Relaxed structures: BaSnO3

In BaSnO3, a fraction x of the Ba atoms was replaced by Sr. Every composition used one cell of 15 atoms with 3 of these sites, and the atoms and the lattice relaxed.

BaSnO3 (Pm-3m), relaxed in PBE+D3(BJ) (SIESTA):
{"group": "Pm-3m", "cell": {"a": 4.185}, "sites": [["Ba", "1b", 0.5, 0.5, 0.5], ["O", "3d", 0, 0, 0.5], ["Sn", "1a", 0, 0, 0]]}

Ba2SrSn3O9 (P-3m1), relaxed in r2SCAN (VASP):
{"group": "P-3m1", "cell": {"a": 5.819, "c": 7.119}, "sites": [["Ba", "2d", "1/3", "2/3", 0.169], ["O", "3f", 0, 0.5, 0.5], ["O", "6i", 0.1648, 0.3296, 0.8292], ["Sn", "1a", 0, 0, 0], ["Sn", "2d", "1/3", "2/3", 0.666], ["Sr", "1b", 0, 0, 0.5]]}

Ba2SrSn3O9 (P-3m1), relaxed in LDA (VASP):
{"group": "P-3m1", "cell": {"a": 5.756, "c": 7.042}, "sites": [["Ba", "2d", "1/3", "2/3", 0.1694], ["O", "3f", 0, 0.5, 0.5], ["O", "6i", 0.1647, 0.3293, 0.829], ["Sn", "1a", 0, 0, 0], ["Sn", "2d", "1/3", "2/3", 0.6662], ["Sr", "1b", 0, 0, 0.5]]}

Ba2SrSn3O9 (P-3m1), relaxed in PBE+D3(BJ) (SIESTA):
{"group": "P-3m1", "cell": {"a": 5.887, "c": 7.202}, "sites": [["Ba", "2d", "1/3", "2/3", 0.1698], ["O", "3f", 0, 0.5, 0.5], ["O", "6i", 0.1645, 0.329, 0.8286], ["Sn", "1a", 0, 0, 0], ["Sn", "2d", "1/3", "2/3", 0.6663], ["Sr", "1b", 0, 0, 0.5]]}

BaSr2Sn3O9 (P-3m1), unstable to distortion according to a learned potential, relaxed in r2SCAN (VASP):
{"group": "P-3m1", "cell": {"a": 5.786, "c": 7.08}, "sites": [["Ba", "1a", 0, 0, 0], ["O", "3e", 0, 0.5, 0], ["O", "6i", 0.1687, 0.3375, 0.3378], ["Sn", "1b", 0, 0, 0.5], ["Sn", "2d", "1/3", "2/3", 0.1666], ["Sr", "2d", "1/3", "2/3", 0.66]]}

BaSr2Sn3O9 (P-3m1), unstable to distortion according to a learned potential, relaxed in LDA (VASP):
{"group": "P-3m1", "cell": {"a": 5.727, "c": 7.008}, "sites": [["Ba", "1a", 0, 0, 0], ["O", "3e", 0, 0.5, 0], ["O", "6i", 0.1689, 0.3379, 0.3381], ["Sn", "1b", 0, 0, 0.5], ["Sn", "2d", "1/3", "2/3", 0.1664], ["Sr", "2d", "1/3", "2/3", 0.6589]]}

BaSr2Sn3O9 (P-3m1), unstable to distortion according to a learned potential, relaxed in PBE+D3(BJ) (SIESTA):
{"group": "P-3m1", "cell": {"a": 5.853, "c": 7.164}, "sites": [["Ba", "1a", 0, 0, 0], ["O", "3e", 0, 0.5, 0], ["O", "6i", 0.1691, 0.3382, 0.3384], ["Sn", "1b", 0, 0, 0.5], ["Sn", "2d", "1/3", "2/3", 0.1664], ["Sr", "2d", "1/3", "2/3", 0.6592]]}

SrSnO3 (Pm-3m), relaxed in PBE+D3(BJ) (SIESTA):
{"group": "Pm-3m", "cell": {"a": 4.115}, "sites": [["O", "3d", 0, 0, 0.5], ["Sn", "1a", 0, 0, 0], ["Sr", "1b", 0.5, 0.5, 0.5]]}
